Trigonal Zr3SSe2Te3 from first principles

This crystal was built from Pt3SSe2Te3 (P3m1; itself made from PtSe2 by substitution) by replacing Pt by Zr.

Method
VASP relaxed the cell in r2SCAN+rVV10, with PBE PAW potentials (S, Se, Zr_sv, Te), a 450 eV cutoff, Gaussian smearing of 0.1 eV. That geometry also served for RPA@r2SCAN (VASP). A copy was also relaxed with rev-vdW-DF2 (VASP).

Computing times, on virtual CPUs of a shared Intel Xeon server
Method | k-points | One run
r2SCAN+rVV10 (VASP) | 9×9×2 | 3.6 min on 2 CPUs
rev-vdW-DF2 (VASP) | 9×9×2 | 2.3 min on 2 CPUs
SCAN (VASP) | 9×9×2 | 41 min on 1 CPU
HSE06 (VASP) | 8×8×2 | 7.9 min on 16 CPUs
RPA@r2SCAN (VASP) | n/a | 5 h on 16 CPUs
One run is the wall time to compute the 9-atom cell from scratch, at fixed geometry with those k-points, plus any analysis of its bands, orbitals and charges, which differs between methods. HSE06 (VASP) takes its exact exchange from every second k-point along each axis. The RPA's time for a cell covers about twenty starts of its program, on the primitive cell and several k-meshes, which count as one run.

The cell's proportions changed by 30% as it relaxed. The formation energy's elemental references include the S8 molecule. The RPA's numerical error is about 5 meV per atom in a crystal with a clear gap and 15 in one without, or at times three times that, so it doesn't resolve smaller differences. The density of states is a broadened average over interpolated bands, and can be 20% or more from the value at the Fermi level itself.

Structure
{"space_group": "P3m1 (No. 156)", "abc_angstrom": [3.873, 3.873, 19.366], "angles": [90, 90, 120], "sites": [["S", "1a", 0, 0, 0.5846], ["Se", "1c", 0.6667, 0.3333, 0.4279], ["Se", "1a", 0, 0, 0.9116], ["Te", "1a", 0, 0, 0.2549], ["Te", "1c", 0.6667, 0.3333, 0.0846], ["Te", "1c", 0.6667, 0.3333, 0.7472], ["Zr", "1b", 0.3333, 0.6667, 0.9882], ["Zr", "1b", 0.3333, 0.6667, 0.3513], ["Zr", "1b", 0.3333, 0.6667, 0.6498]]}

Properties
Property | r2SCAN+rVV10 | rev-vdW-DF2 | RPA@r2SCAN
Formation energy (eV/atom) | −1.357 | −1.185 | −1.295
Volume per atom (Å³) | 27.96 | 27.17 | n/a
Density of states at E_F (states/eV per atom) | 0.13 | 0.27 | n/a

It has no band gap in r2SCAN+rVV10, and the states at the Fermi level are mainly Zr d.